Crystal record: PtCu6In (P-6m2)

This crystal was built from AuCu6In (P-6m2) by replacing Au by Pt.

We optimised the atoms and lattice with plane-wave r2SCAN in VASP, keeping the symmetry. For comparison we relaxed it with the machine-learned potential PET-OMat-S.

Computing times, on virtual CPUs of a shared AMD EPYC server
Method | k-points | One run
r2SCAN (VASP) | 8×8×9 | not given
r2SCAN (GPAW) | 8×8×9 | 2.1 min on 8 CPUs
MGGAC (VASP) | 8×8×9 | not given
PET-OMat-S | n/a | under 1 s on 1 CPU
One run is the wall time to compute the 8-atom cell from scratch, at fixed geometry with those k-points, plus any analysis of its bands, orbitals and charges, which differs between methods.

The density of states is a broadened average over interpolated bands, and can be 20% or more from the value at the Fermi level itself.

Formation energy (eV/atom): r2SCAN gives −0.072, PET-OMat-S gives −0.051
Volume per atom (Å³): r2SCAN gives 13.12, PET-OMat-S gives 13.49
Density of states at E_F (states/eV per atom): r2SCAN gives 0.33

It has no band gap in r2SCAN.

At 0 K, PET-OMat-S finds it unstable against strain.

The crystal is hexagonal (P-6m2). Its primitive cell in extended XYZ format, in Å:
8
Lattice="5.3068 0 0 -2.6534 4.5958 0 0 0 4.3036" pbc="T T T"
Cu 1.394 2.259 0
Cu 3.913 2.259 0
Cu 2.653 0.078 0
Cu 3.956 0.78 2.152
Cu 1.351 0.78 2.152
Cu 2.653 3.036 2.152
In 0 3.064 2.152
Pt 0 0 0